Trigonal Ti4SnSe6Te4 from first principles

This crystal was modelled from Hf4PtSe6Te4 (P3m1; itself made from HfSe2 by substitution) by replacing Pt by Sn, then replacing Hf by Ti.

r2SCAN+rVV10: meta-GGA DFT (VASP), gave the structure
HSE06: hybrid DFT (VASP), at the r2SCAN+rVV10 geometry
rev-vdW-DF2: plane-wave DFT (VASP), relaxed for itself
SG4: plane-wave DFT (VASP), at the r2SCAN+rVV10 geometry

Computing times, on virtual CPUs of a shared Intel Xeon server
Method | k-points | One run
r2SCAN+rVV10 (VASP) | 10×10×1 | 6.6 min on 4 CPUs
rev-vdW-DF2 (VASP) | 10×10×1 | 2.5 min on 6 CPUs
SG4 (VASP) | 10×10×1 | 6.9 min on 1 CPU
r2SCAN (VASP) | 10×10×1 | 58 min on 1 CPU
HSE06 (VASP) | 10×10×1 | 33 min on 16 CPUs
One run is the wall time to compute the 15-atom cell from scratch, at fixed geometry with those k-points, plus any analysis of its bands, orbitals and charges, which differs between methods. HSE06 (VASP) takes its exact exchange from every second k-point along each axis.

HSE06 tends to make a metal's bands too wide and its moments too large, so a GGA is often nearer to measurement. SG4 is a GGA for solids, built on the semiclassical atom's expansion to fourth order. The density of states is a broadened average over interpolated bands, and can be 20% or more from the value at the Fermi level itself.

The crystal is trigonal (P3m1). Its primitive cell in POSCAR format:
Ti4SnSe6Te4
1.0
3.7074 0 0
-1.8537 3.2107 0
0 0 31.9633
Se Te Ti Sn
6 4 4 1
Direct
0.6667 0.3333 0.138
0.3333 0.6667 0.0429
0.6667 0.3333 0.5531
0.3333 0.6667 0.458
0.6667 0.3333 0.7524
0.6667 0.3333 0.9516
0.6667 0.3333 0.3586
0.3333 0.6667 0.2491
0.3333 0.6667 0.6524
0.3333 0.6667 0.8518
0 0 0.9972
0 0 0.4149
0 0 0.5961
0 0 0.7955
0 0 0.1883

Property | r2SCAN+rVV10 | HSE06 | rev-vdW-DF2 | SG4
Formation energy (eV/atom) | −0.935 | n/a | −0.807 | n/a
Volume per atom (Å³) | 25.37 | n/a | 24.61 | n/a
Density of states within 0.4 eV of E_F (states/eV per atom) | 0.43 | 0.27 | 0.52 | 0.50

It has no band gap in r2SCAN+rVV10. It has none in HSE06 either.